Monoclinic NbMo4PtAl2 from first principles

This crystal was derived from NbMo4CuAl2 (Pm; itself made from Mo3Al by substitution) by replacing Cu by Pt.

We optimised the atoms and lattice with plane-wave r2SCAN in our DFT code, keeping the symmetry. For comparison we relaxed it with the hybrid HSE06 (our DFT code), the hybrid HSEsol+SOC (our DFT code) and the machine-learned potential PET-OMAD-S.

Computing times, on virtual CPUs of a shared AMD EPYC server
Method | k-points | One run
r2SCAN (our DFT code) | 7×7×7 | 1.8 min on 1 CPU
r2SCAN (VASP) | 7×7×7 | not given
mBEEF (VASP) | 7×7×7 | not given
r2SCAN+SOC (our DFT code) | 7×7×7 | 1.9 min on 2 CPUs
HSE06 (our DFT code) | 6×6×6 | 91 s on 4 CPUs
HSEsol+SOC (our DFT code) | 6×6×6 | 4 min on 16 CPUs
PET-OMAD-S | n/a | under 1 s on 1 CPU
One run is the wall time to compute the 8-atom cell from scratch, at fixed geometry with those k-points, plus any analysis of its bands, orbitals and charges, which differs between methods.

HSE06 tends to make a metal's bands too wide and its moments too large, so a GGA is often nearer to measurement. HSEsol+SOC tends to make a metal's bands too wide and its moments too large, so a GGA is often nearer to measurement. HSEsol is HSE06's screened hybrid on PBEsol in place of PBE. The density of states is a broadened average over interpolated bands, and can be 20% or more from the value at the Fermi level itself.

Formation energy (eV/atom): r2SCAN gives −0.265, HSE06 gives −0.258, PET-OMAD-S gives −0.217
Volume per atom (Å³): r2SCAN gives 15.52, HSE06 gives 15.34, HSEsol+SOC gives 15.06, PET-OMAD-S gives 15.29
Bulk modulus (GPa): PET-OMAD-S gives 211
Density of states at E_F (states/eV per atom): r2SCAN gives 0.59, HSE06 gives 0.47, HSEsol+SOC gives 0.48

It has no band gap in r2SCAN, and the states at the Fermi level are mainly Mo d. It has none in HSE06 or HSEsol+SOC either.

At 0 K, PET-OMAD-S finds no imaginary vibration in a supercell of 64 atoms.

Monoclinic, Pm (No. 6), with a = 4.896 Å, b = 4.932 Å, c = 5.141 Å, β = 90.1°
Al 1a (0.008, 0, 0.017), 1b (0.495, 1/2, 0.490)
Pt 1a (0.512, 0, 0.240)
Nb 1b (0.745, 1/2, 0.989)
Mo 1b (0.245, 1/2, 0.990), 2c (0.999, 0.248, 0.517), 1a (0.496, 0, 0.740)